Relaxed structures: RbLiTa2O6

A uniaxial stress strained RbLiTa2O6 along [100]. Positive strain is tensile. Indices refer to the conventional cell of the ordered crystal (Pmm2). The atoms and the rest of the lattice relaxed, so that the only stress is the imposed one.

RbLiTa2O6 (Pmm2), relaxed in optB88-vdW (CP2K):
{"group": "Pmm2", "cell": {"a": 3.994, "b": 7.962, "c": 4.031}, "sites": [["Li", "1d", 0.5, 0.5, 0.7433], ["O", "1a", 0, 0, 0.9456], ["O", "1b", 0, 0.5, 0.915], ["O", "2g", 0, 0.2539, 0.4387], ["O", "2h", 0.5, 0.2645, 0.9362], ["Rb", "1c", 0.5, 0, 0.4572], ["Ta", "2g", 0, 0.2536, 0.9758]]}

RbLiTa2O6 (Pmm2), -1% uniaxial strain along [100], relaxed in PBEsol (VASP):
{"group": "Pmm2", "cell": {"a": 3.951, "b": 7.967, "c": 4.034}, "sites": [["Li", "1d", 0.5, 0.5, 0.7537], ["O", "1a", 0, 0, 0.9454], ["O", "1b", 0, 0.5, 0.9148], ["O", "2g", 0, 0.2522, 0.4395], ["O", "2h", 0.5, 0.2637, 0.9307], ["Rb", "1c", 0.5, 0, 0.4573], ["Ta", "2g", 0, 0.2527, 0.9754]]}

RbLiTa2O6 (Pmm2), -1% uniaxial strain along [100], relaxed in optB88-vdW (CP2K):
{"group": "Pmm2", "cell": {"a": 3.954, "b": 7.968, "c": 4.052}, "sites": [["Li", "1d", 0.5, 0.5, 0.7363], ["O", "1a", 0, 0, 0.9483], ["O", "1b", 0, 0.5, 0.9164], ["O", "2g", 0, 0.2549, 0.4383], ["O", "2h", 0.5, 0.2642, 0.9329], ["Rb", "1c", 0.5, 0, 0.46], ["Ta", "2g", 0, 0.2538, 0.9795]]}

RbLiTa2O6 (Pmm2), +1% uniaxial strain along [100], relaxed in PBEsol (VASP):
{"group": "Pmm2", "cell": {"a": 4.031, "b": 7.959, "c": 4.001}, "sites": [["Li", "1c", 0.5, 0, 0.773], ["O", "1a", 0, 0, 0.9137], ["O", "1b", 0, 0.5, 0.9409], ["O", "2g", 0, 0.2497, 0.4387], ["O", "2h", 0.5, 0.2365, 0.9348], ["Rb", "1d", 0.5, 0.5, 0.4523], ["Ta", "2g", 0, 0.2477, 0.9677]]}

RbLiTa2O6 (Pmm2), +1% uniaxial strain along [100], relaxed in optB88-vdW (CP2K):
{"group": "Pmm2", "cell": {"a": 4.034, "b": 7.955, "c": 4.015}, "sites": [["Li", "1c", 0.5, 0, 0.747], ["O", "1a", 0, 0, 0.9146], ["O", "1b", 0, 0.5, 0.9447], ["O", "2g", 0, 0.2468, 0.4392], ["O", "2h", 0.5, 0.2354, 0.9381], ["Rb", "1d", 0.5, 0.5, 0.4555], ["Ta", "2g", 0, 0.2464, 0.9731]]}

RbLiTa2O6 (Pmm2), +2% uniaxial strain along [100], relaxed in PBEsol (VASP):
{"group": "Pmm2", "cell": {"a": 4.071, "b": 7.954, "c": 3.989}, "sites": [["Li", "1c", 0.5, 0, 0.7822], ["O", "1a", 0, 0, 0.9136], ["O", "1b", 0, 0.5, 0.9391], ["O", "2g", 0, 0.2504, 0.4382], ["O", "2h", 0.5, 0.2366, 0.9359], ["Rb", "1d", 0.5, 0.5, 0.4502], ["Ta", "2g", 0, 0.2478, 0.9646]]}

RbLiTa2O6 (Pmm2), +2% uniaxial strain along [100], relaxed in optB88-vdW (CP2K):
{"group": "Pmm2", "cell": {"a": 4.074, "b": 7.951, "c": 4.001}, "sites": [["Li", "1c", 0.5, 0, 0.7597], ["O", "1a", 0, 0, 0.9143], ["O", "1b", 0, 0.5, 0.9428], ["O", "2g", 0, 0.2477, 0.4383], ["O", "2h", 0.5, 0.2355, 0.9385], ["Rb", "1d", 0.5, 0.5, 0.4529], ["Ta", "2g", 0, 0.2467, 0.9696]]}

RbLiTa2O6 (Pmm2), +2% uniaxial strain along [100], other dimensions held, relaxed in PBEsol (VASP):
{"group": "Pmm2", "cell": {"a": 4.071, "b": 7.964, "c": 4.015}, "sites": [["Li", "1c", 0.5, 0, 0.7825], ["O", "1a", 0, 0, 0.913], ["O", "1b", 0, 0.5, 0.9388], ["O", "2g", 0, 0.2502, 0.4361], ["O", "2h", 0.5, 0.2369, 0.9351], ["Rb", "1d", 0.5, 0.5, 0.4514], ["Ta", "2g", 0, 0.2478, 0.9673]]}

RbLiTa2O6 (Pmm2), +2% uniaxial strain along [100], other dimensions held, relaxed in optB88-vdW (CP2K):
{"group": "Pmm2", "cell": {"a": 4.074, "b": 7.962, "c": 4.031}, "sites": [["Li", "1c", 0.5, 0, 0.7599], ["O", "1a", 0, 0, 0.9133], ["O", "1b", 0, 0.5, 0.9427], ["O", "2g", 0, 0.2472, 0.4359], ["O", "2h", 0.5, 0.2357, 0.9378], ["Rb", "1d", 0.5, 0.5, 0.4542], ["Ta", "2g", 0, 0.2466, 0.9725]]}
